Relaxed structures: GdSb

One point defect at a time was put into GdSb: Sb vacancy; Gd interstitial. The perfect cell has 32 atoms. Its lattice was held, and the atoms relaxed.

GdSb (Fm-3m), spin-polarized, relaxed in PBEsol:
{"group": "Fm-3m", "cell": {"a": 6.171}, "sites": [["Gd", "4a", 0, 0, 0], ["Sb", "4b", 0, 0, 0.5]]}

A neutral Sb vacancy in GdSb (Fm-3m), 32-atom cell, spin-polarized, relaxed in PBEsol:
{"group": "Im-3m", "cell": {"a": 12.343}, "sites": [["Gd", "8c", 0.25, 0.25, 0.25], ["Gd", "12d", 0, 0.25, 0.5], ["Gd", "12e", 0, 0, 0.2562], ["Sb", "6b", 0, 0, 0.5], ["Sb", "24h", 0, 0.2488, 0.2488]]}

A neutral Gd interstitial in GdSb (Fm-3m), 32-atom cell, spin-polarized, relaxed in PBEsol:
{"group": "I-43m", "cell": {"a": 12.343}, "sites": [["Gd", "2a", 0, 0, 0], ["Gd", "8c", 0.1395, 0.1395, 0.8605], ["Gd", "24g", 0.1233, 0.1233, 0.3764], ["Sb", "8c", 0.1311, 0.1311, 0.1311], ["Sb", "24g", 0.1203, 0.3737, 0.3737]]}
